Computed properties of Hg3Zn5S6Se2 (P3m1)

This crystal was derived from Cd3Zn5S6Se2 (P3m1; itself made from ZnS by substitution) by replacing Cd by Hg.

We optimised the atoms and lattice with plane-wave r2SCAN in VASP, keeping the symmetry. We then ran the hybrid HSE06 (VASP) on the result. For comparison we relaxed it with PBEsol (VASP).

Computing times, on virtual CPUs of a shared AMD EPYC server
Method | k-points | One run
r2SCAN (VASP) | 7×7×1 | not given
r2SCAN (GPAW) | 7×7×1 | 24 min on 8 CPUs
PBEsol (VASP) | 7×7×1 | not given
M08-HX (VASP) | 4×4×1 | not given
HSE06 (VASP) | 4×4×1 | not given
One run is the wall time to compute the 16-atom cell from scratch, at fixed geometry with those k-points, plus any analysis of its bands, orbitals and charges, which differs between methods.

Spin-orbit coupling is left out of the properties listed below, though the crystal holds Hg. The formation energy's elemental references include the S8 molecule.

The crystal is trigonal (P3m1). Its primitive cell in extended XYZ format, in Å:
16
Lattice="3.9707 0 0 -1.9853 3.4387 0 0 0 26.5267" pbc="T T T"
S 0 0 15.453
S 1.985 1.146 26.007
S 1.985 1.146 8.846
S 0 2.292 22.972
S 0 2.292 11.863
S 0 0 2.519
Zn 0 2.292 3.225
Zn 0 0 0.196
Zn 1.985 1.146 23.677
Zn 1.985 1.146 6.522
Zn 0 2.292 9.55
Se 0 2.292 5.663
Se 1.985 1.146 19.164
Hg 0 2.292 20.452
Hg 0 0 12.94
Hg 1.985 1.146 16.543

At 0 K, the machine-learned potential PET-MAD-S 1.6 finds a vibration that is very soft or unstable.

Property | Method and value
Band gap (eV) | r2SCAN gives 0.25, HSE06 gives 0.76, PBEsol gives 0.00
Formation energy (eV/atom) | r2SCAN gives −0.629, PBEsol gives −0.515
Volume per atom (Å³) | r2SCAN gives 22.64, PBEsol gives 22.23

The r2SCAN gap is so narrow that the bands may be crossed or inverted. M08-HX typically makes a semiconductor's gap 2.1 eV too wide. The hybrid M08-HX in the program VASP disagrees on the band gap, giving 3.13 eV.